Relaxed structures: Nb3Ir

In Nb3Ir, one Ir atom in 8 was replaced by Al, Ge or As. All runs used one cell of 32 atoms, in which the atoms and the lattice relaxed.

Al substituting for Ir in Nb3Ir (Pm-3n), 1 in 8, relaxed in r2SCAN:
{"group": "Im-3", "cell": {"a": 10.302}, "sites": [["Al", "2a", 0, 0, 0], ["Ir", "6b", 0, 0, 0.5], ["Ir", "8c", 0.25, 0.25, 0.25], ["Nb", "24g", 0, 0.2486, 0.1271], ["Nb", "24g", 0, 0.2508, 0.376]]}

Al substituting for Ir in Nb3Ir (Pm-3n), 1 in 8, relaxed in PBEsol:
{"group": "Im-3", "cell": {"a": 10.228}, "sites": [["Al", "2a", 0, 0, 0], ["Ir", "6b", 0, 0, 0.5], ["Ir", "8c", 0.25, 0.25, 0.25], ["Nb", "24g", 0, 0.2491, 0.1269], ["Nb", "24g", 0, 0.2509, 0.3758]]}

Al substituting for Ir in Nb3Ir (Pm-3n), 1 in 8, relaxed in HSE06:
{"group": "Im-3", "cell": {"a": 10.258}, "sites": [["Al", "2a", 0, 0, 0], ["Ir", "6b", 0, 0, 0.5], ["Ir", "8c", 0.25, 0.25, 0.25], ["Nb", "24g", 0, 0.2482, 0.1272], ["Nb", "24g", 0, 0.2508, 0.3762]]}

Ge substituting for Ir in Nb3Ir (Pm-3n), 1 in 8, relaxed in r2SCAN:
{"group": "Im-3", "cell": {"a": 10.294}, "sites": [["Ge", "2a", 0, 0, 0], ["Ir", "6b", 0, 0, 0.5], ["Ir", "8c", 0.25, 0.25, 0.25], ["Nb", "24g", 0, 0.2473, 0.1272], ["Nb", "24g", 0, 0.2511, 0.3761]]}

Ge substituting for Ir in Nb3Ir (Pm-3n), 1 in 8, relaxed in PBEsol:
{"group": "Im-3", "cell": {"a": 10.219}, "sites": [["Ge", "2a", 0, 0, 0], ["Ir", "6b", 0, 0, 0.5], ["Ir", "8c", 0.25, 0.25, 0.25], ["Nb", "24g", 0, 0.2478, 0.127], ["Nb", "24g", 0, 0.2512, 0.3759]]}

Ge substituting for Ir in Nb3Ir (Pm-3n), 1 in 8, relaxed in HSE06:
{"group": "Im-3", "cell": {"a": 10.25}, "sites": [["Ge", "2a", 0, 0, 0], ["Ir", "6b", 0, 0, 0.5], ["Ir", "8c", 0.25, 0.25, 0.25], ["Nb", "24g", 0, 0.2465, 0.1274], ["Nb", "24g", 0, 0.251, 0.3764]]}

As substituting for Ir in Nb3Ir (Pm-3n), 1 in 8, relaxed in r2SCAN:
{"group": "Im-3", "cell": {"a": 10.291}, "sites": [["As", "2a", 0, 0, 0], ["Ir", "6b", 0, 0, 0.5], ["Ir", "8c", 0.25, 0.25, 0.25], ["Nb", "24g", 0, 0.2466, 0.1275], ["Nb", "24g", 0, 0.2513, 0.3764]]}

As substituting for Ir in Nb3Ir (Pm-3n), 1 in 8, relaxed in PBEsol:
{"group": "Im-3", "cell": {"a": 10.215}, "sites": [["As", "2a", 0, 0, 0], ["Ir", "6b", 0, 0, 0.5], ["Ir", "8c", 0.25, 0.25, 0.25], ["Nb", "24g", 0, 0.247, 0.1273], ["Nb", "24g", 0, 0.2515, 0.3762]]}

As substituting for Ir in Nb3Ir (Pm-3n), 1 in 8, relaxed in HSE06:
{"group": "Im-3", "cell": {"a": 10.245}, "sites": [["As", "2a", 0, 0, 0], ["Ir", "6b", 0, 0, 0.5], ["Ir", "8c", 0.25, 0.25, 0.25], ["Nb", "24g", 0, 0.2452, 0.1277], ["Nb", "24g", 0, 0.251, 0.3766]]}
